MgSnCu3Ag (R3m)

MgSnCu3Ag was derived from MgScCu4 (F-43m) by replacing 25% of the Cu by Ag in an ordered pattern, then replacing Sc by Sn.

We optimised the atoms and lattice with plane-wave r2SCAN in our DFT code, keeping the symmetry. For comparison we relaxed it with the hybrid HSE06 (our DFT code), PBEsol (our DFT code) and the machine-learned potential PET-OMAD-S.

Computing times, on virtual CPUs of a shared AMD EPYC server
Method | k-points | One run
r2SCAN (our DFT code) | 9×9×9 | 89 s on 1 CPU
PBEsol (our DFT code) | 9×9×9 | 73 s on 1 CPU
r2SCAN-L (VASP) | 9×9×9 | not given
r2SCAN+SOC (our DFT code) | 9×9×9 | 92 s on 2 CPUs
HSE12s (our DFT code) | 7×7×7 | 85 s on 4 CPUs
HSE06 (our DFT code) | 7×7×7 | 68 s on 4 CPUs
PET-OMAD-S | n/a | under 1 s on 1 CPU
One run is the wall time to compute the 6-atom cell from scratch, at fixed geometry with those k-points, plus any analysis of its bands, orbitals and charges, which differs between methods.

HSE06 tends to make a metal's bands too wide and its moments too large, so a GGA is often nearer to measurement. The density of states is a broadened average over interpolated bands, and can be 20% or more from the value at the Fermi level itself.

data_MgSnCu3Ag
_symmetry_space_group_name_H-M 'R3m'
_symmetry_Int_Tables_number 160
_cell_length_a 5.011
_cell_length_b 5.011
_cell_length_c 12.867
_cell_angle_alpha 90
_cell_angle_beta 90
_cell_angle_gamma 120
loop_
_atom_site_label
_atom_site_fract_x
_atom_site_fract_y
_atom_site_fract_z
Mg1 0 0 0.2461
Sn1 0 0 0.0076
Ag1 0 0 0.6235
Cu1 0.0014 0.5007 0.1243

Property | r2SCAN | HSE06 | PBEsol | PET-OMAD-S
Formation energy (eV/atom) | −0.041 | −0.096 | −0.091 | −0.090
Volume per atom (Å³) | 15.54 | 15.97 | 15.32 | 15.33
Bulk modulus (GPa) | n/a | n/a | 108 | 99
Density of states at E_F (states/eV per atom) | 0.15 | 0.12 | 0.16 | n/a
Shear modulus (GPa) | n/a | n/a | 50 | 42
Debye temperature from elasticity (K) | n/a | n/a | 337 | 308
Highest phonon at Γ (cm⁻¹) | 291 | 279 | 298 | 292

It has no band gap in r2SCAN. It has none in HSE12s or HSE06 either.

At 0 K, r2SCAN finds no imaginary vibration at the zone centre.